Relaxed structures: LiH2N

The amount of C in LiH2N was varied, by putting it in place of one N atom in cells of 32 and 16 atoms. In each cell the atoms and the lattice relaxed.

C substituting for N in LiH2N (I-4), 12.5% C, spin-polarized, relaxed in PBEsol (Quantum ESPRESSO):
32
Lattice="5.1404 3.4697 0.0257 5.1688 -3.5109 -0.0104 -0.0107 -0.0363 -6.9918" pbc="T T T"
Li 5.158 -3.517 -6.99
H 3.847 -0.869 -6.776
H 8.342 1.116 -6.538
H 6.5 0.255 -6.083
H 1.99 -0.369 -5.828
Li 5.211 -1.752 -5.268
N 1.197 0.057 -5.309
Li 5.116 1.691 -5.213
Li 7.668 -1.761 -5.079
N 6.388 -0.071 -5.106
H 7.153 0.425 -4.611
H 1.316 -0.335 -4.356
H 3.184 -1.226 -3.938
H 3.902 -2.67 -3.801
N 3.972 -1.697 -3.452
Li 5.174 -0.054 -3.488
N 3.965 1.631 -3.524
H 9.005 -0.922 -3.16
H 3.229 1.096 -3.021
H 1.247 0.317 -2.644
H 7.181 -0.475 -2.216
Li 2.616 -1.771 -1.754
N 6.35 0.015 -1.837
Li 5.302 1.715 -1.828
Li 5.101 -1.77 -1.749
N 1.192 -0.068 -1.683
H 1.979 0.41 -1.203
H 6.375 -0.257 -0.837
H 3.875 0.783 -0.653
H 7.978 -1.435 -0.193
N 3.99 -1.827 -0.053
C 3.855 1.705 -0.014

C substituting for N in LiH2N (I-4), 25% C, spin-polarized, relaxed in PBEsol (Quantum ESPRESSO):
16
Lattice="0.0318 -3.4684 3.4968 -0.0214 3.5428 3.5713 -5.1725 0.0744 3.5267" pbc="T T T"
Li 0.007 -1.729 1.775
H -1.249 0.853 2.915
N -1.133 -1.773 3.466
Li -5.146 0.089 3.544
C -1.29 1.78 3.544
H -1.283 -0.788 3.759
H -1.876 -2.295 3.971
H -3.121 -0.255 4.759
N -3.952 0.18 5.204
Li -2.624 1.872 5.479
H -3.131 -2.951 5.827
H -3.865 -0.143 6.186
H -2.3 -1.321 6.845
H -3.907 0.422 7.971
Li -5.015 -1.594 8.7
N -3.937 0.079 8.95
